Relaxed structures: CuSnBi

Hydrostatic pressure was applied to CuSnBi. The atoms and the lattice relaxed at each pressure.

CuSnBi (F-43m), relaxed in GAM (VASP):
{"group": "F-43m", "cell": {"a": 6.807}, "sites": [["Bi", "4d", 0.25, 0.25, 0.75], ["Cu", "4a", 0, 0, 0], ["Sn", "4c", 0.25, 0.25, 0.25]]}

CuSnBi (F-43m), relaxed in PBEsol+D3(BJ) (our DFT code):
{"group": "F-43m", "cell": {"a": 6.478}, "sites": [["Bi", "4d", 0.25, 0.25, 0.75], ["Cu", "4a", 0, 0, 0], ["Sn", "4c", 0.25, 0.25, 0.25]]}

CuSnBi (F-43m), relaxed in HSE12 (VASP):
{"group": "F-43m", "cell": {"a": 6.628}, "sites": [["Bi", "4d", 0.25, 0.25, 0.75], ["Cu", "4a", 0, 0, 0], ["Sn", "4c", 0.25, 0.25, 0.25]]}

CuSnBi (F-43m), at 1.5 GPa, relaxed in r2SCAN (our DFT code):
{"group": "F-43m", "cell": {"a": 6.58}, "sites": [["Bi", "4d", 0.25, 0.25, 0.75], ["Cu", "4a", 0, 0, 0], ["Sn", "4c", 0.25, 0.25, 0.25]]}

CuSnBi (F-43m), at 1.5 GPa, relaxed in PBEsol (GPAW):
{"group": "F-43m", "cell": {"a": 6.528}, "sites": [["Bi", "4d", 0.25, 0.25, 0.75], ["Cu", "4a", 0, 0, 0], ["Sn", "4c", 0.25, 0.25, 0.25]]}

CuSnBi (F-43m), at 1.5 GPa, relaxed in GAM (VASP):
{"group": "F-43m", "cell": {"a": 6.739}, "sites": [["Bi", "4d", 0.25, 0.25, 0.75], ["Cu", "4a", 0, 0, 0], ["Sn", "4c", 0.25, 0.25, 0.25]]}

CuSnBi (F-43m), at 1.5 GPa, relaxed in PBEsol+D3(BJ) (our DFT code):
{"group": "F-43m", "cell": {"a": 6.44}, "sites": [["Bi", "4d", 0.25, 0.25, 0.75], ["Cu", "4a", 0, 0, 0], ["Sn", "4c", 0.25, 0.25, 0.25]]}

CuSnBi (F-43m), at 1.5 GPa, relaxed in HSE12 (VASP):
{"group": "F-43m", "cell": {"a": 6.582}, "sites": [["Bi", "4d", 0.25, 0.25, 0.75], ["Cu", "4a", 0, 0, 0], ["Sn", "4c", 0.25, 0.25, 0.25]]}

CuSnBi (F-43m), at 3 GPa, relaxed in r2SCAN (our DFT code):
{"group": "F-43m", "cell": {"a": 6.539}, "sites": [["Bi", "4d", 0.25, 0.25, 0.75], ["Cu", "4a", 0, 0, 0], ["Sn", "4c", 0.25, 0.25, 0.25]]}

CuSnBi (F-43m), at 3 GPa, relaxed in PBEsol (GPAW):
{"group": "F-43m", "cell": {"a": 6.489}, "sites": [["Bi", "4d", 0.25, 0.25, 0.75], ["Cu", "4a", 0, 0, 0], ["Sn", "4c", 0.25, 0.25, 0.25]]}

CuSnBi (F-43m), at 3 GPa, relaxed in GAM (VASP):
{"group": "F-43m", "cell": {"a": 6.681}, "sites": [["Bi", "4d", 0.25, 0.25, 0.75], ["Cu", "4a", 0, 0, 0], ["Sn", "4c", 0.25, 0.25, 0.25]]}

CuSnBi (F-43m), at 3 GPa, relaxed in PBEsol+D3(BJ) (our DFT code):
{"group": "F-43m", "cell": {"a": 6.404}, "sites": [["Bi", "4d", 0.25, 0.25, 0.75], ["Cu", "4a", 0, 0, 0], ["Sn", "4c", 0.25, 0.25, 0.25]]}

CuSnBi (F-43m), at 3 GPa, relaxed in HSE12 (VASP):
{"group": "F-43m", "cell": {"a": 6.54}, "sites": [["Bi", "4d", 0.25, 0.25, 0.75], ["Cu", "4a", 0, 0, 0], ["Sn", "4c", 0.25, 0.25, 0.25]]}

CuSnBi (F-43m), at 4.5 GPa, relaxed in r2SCAN (our DFT code):
{"group": "F-43m", "cell": {"a": 6.5}, "sites": [["Bi", "4d", 0.25, 0.25, 0.75], ["Cu", "4a", 0, 0, 0], ["Sn", "4c", 0.25, 0.25, 0.25]]}

CuSnBi (F-43m), at 4.5 GPa, relaxed in PBEsol (GPAW):
{"group": "F-43m", "cell": {"a": 6.452}, "sites": [["Bi", "4d", 0.25, 0.25, 0.75], ["Cu", "4a", 0, 0, 0], ["Sn", "4c", 0.25, 0.25, 0.25]]}

CuSnBi (F-43m), at 4.5 GPa, relaxed in GAM (VASP):
{"group": "F-43m", "cell": {"a": 6.629}, "sites": [["Bi", "4d", 0.25, 0.25, 0.75], ["Cu", "4a", 0, 0, 0], ["Sn", "4c", 0.25, 0.25, 0.25]]}

CuSnBi (F-43m), at 4.5 GPa, relaxed in PBEsol+D3(BJ) (our DFT code):
{"group": "F-43m", "cell": {"a": 6.372}, "sites": [["Bi", "4d", 0.25, 0.25, 0.75], ["Cu", "4a", 0, 0, 0], ["Sn", "4c", 0.25, 0.25, 0.25]]}

CuSnBi (F-43m), at 4.5 GPa, relaxed in HSE12 (VASP):
{"group": "F-43m", "cell": {"a": 6.502}, "sites": [["Bi", "4d", 0.25, 0.25, 0.75], ["Cu", "4a", 0, 0, 0], ["Sn", "4c", 0.25, 0.25, 0.25]]}

CuSnBi (F-43m), at 4.5 GPa, relaxed in LDA (CP2K):
{"group": "F-43m", "cell": {"a": 6.413}, "sites": [["Bi", "4d", 0.25, 0.25, 0.75], ["Cu", "4a", 0, 0, 0], ["Sn", "4c", 0.25, 0.25, 0.25]]}
